Relaxed structures: Ag2PbO2

A uniaxial stress strained Ag2PbO2 along [100]. Positive strain is tensile. The atoms and the rest of the lattice relaxed, so that the only stress is the imposed one.

Ag2PbO2 (C2/c), -1% uniaxial strain along [100], relaxed in PBE (VASP):
{"group": "C2/c", "cell": {"a": 8.71, "b": 9.155, "c": 6.217, "beta": 131.28}, "sites": [["Ag", "4b", 0, 0.5, 0], ["Ag", "4c", 0.25, 0.25, 0], ["O", "8f", 0.1934, 0.0602, 0.7641], ["Pb", "4e", 0, 0.1133, 0.25]]}

Ag2PbO2 (C2/c), -2% uniaxial strain along [100], relaxed in PBE (VASP):
{"group": "C2/c", "cell": {"a": 8.622, "b": 9.181, "c": 6.196, "beta": 130.74}, "sites": [["Ag", "4b", 0, 0.5, 0], ["Ag", "4c", 0.25, 0.25, 0], ["O", "8f", 0.193, 0.0613, 0.7626], ["Pb", "4e", 0, 0.1131, 0.25]]}

Ag2PbO2 (C2/c), -3% uniaxial strain along [100], relaxed in PBE (VASP):
{"group": "C2/c", "cell": {"a": 8.534, "b": 9.199, "c": 6.175, "beta": 130.16}, "sites": [["Ag", "4b", 0, 0.5, 0], ["Ag", "4c", 0.25, 0.25, 0], ["O", "8f", 0.1925, 0.0623, 0.761], ["Pb", "4e", 0, 0.1131, 0.25]]}

Ag2PbO2 (C2/c), -3% uniaxial strain along [100], other dimensions held, relaxed in PBE (VASP):
{"group": "C2/c", "cell": {"a": 8.534, "b": 9.129, "c": 6.155, "beta": 130.96}, "sites": [["Ag", "4b", 0, 0.5, 0], ["Ag", "4c", 0.25, 0.25, 0], ["O", "8f", 0.1906, 0.0608, 0.7603], ["Pb", "4e", 0, 0.1167, 0.25]]}
